Cu2Ag5 (C2/m)

Cu2Ag5 was modelled from Pt2Ag5 (C2/m) by replacing Pt by Cu.

The DFT code relaxed the cell in r2SCAN, with the DFT code's soft PAW datasets, plane waves to 500 eV, Gaussian smearing of 0.1 eV. A copy was also relaxed with the hybrid HSE06, PBEsol and the machine-learned potential PET-OMat-S.

Computing times, on virtual CPUs of a shared AMD EPYC server
Method | k-points | One run
r2SCAN | 9×9×6 | 98 s on 1 CPU
PBEsol | 9×9×6 | 56 s on 1 CPU
r2SCAN+rVV10 | 9×9×6 | 58 s on 1 CPU
HSE06 | 7×7×5 | 78 s on 6 CPUs
HSEsol+SOC | 7×7×5 | 2.5 min on 16 CPUs
PET-OMat-S | n/a | under 1 s on 1 CPU
One run is the wall time to compute the 7-atom cell from scratch, at fixed geometry with those k-points, plus any analysis of its bands, orbitals and charges, which differs between methods.

HSE06 tends to make a metal's bands too wide and its moments too large, so a GGA is often nearer to measurement. The density of states is a broadened average over interpolated bands, and can be 20% or more from the value at the Fermi level itself.

The crystal is monoclinic (C2/m). Its primitive cell in POSCAR format:
Cu2Ag5
1.0
4.4408 -1.9879 -0.0533
4.4408 1.9879 -0.0533
-0.8215 0 6.2299
Ag Cu
5 2
Direct
0 0 0
0.145 0.145 0.4272
0.855 0.855 0.5728
0.4252 0.4252 0.2735
0.5748 0.5748 0.7265
0.2821 0.2821 0.8664
0.7179 0.7179 0.1336

At 0 K, r2SCAN finds no imaginary vibration at the zone centre. In r2SCAN it is unstable against its elements.

Property | r2SCAN | HSE06 | PBEsol | PET-OMat-S
Formation energy (eV/atom) | 0.093 | 0.062 | 0.079 | 0.079
Volume per atom (Å³) | 15.69 | 16.19 | 15.22 | 16.17
Bulk modulus (GPa) | n/a | n/a | 129 | 97
Density of states at E_F (states/eV per atom) | 0.27 | 0.22 | 0.28 | n/a
Shear modulus (GPa) | n/a | n/a | 33 | 22
Debye temperature from elasticity (K) | n/a | n/a | 241 | 199
Highest phonon at Γ (cm⁻¹) | 177 | n/a | 188 | 171

It has no band gap in r2SCAN. It has none in HSE06 or HSEsol+SOC either.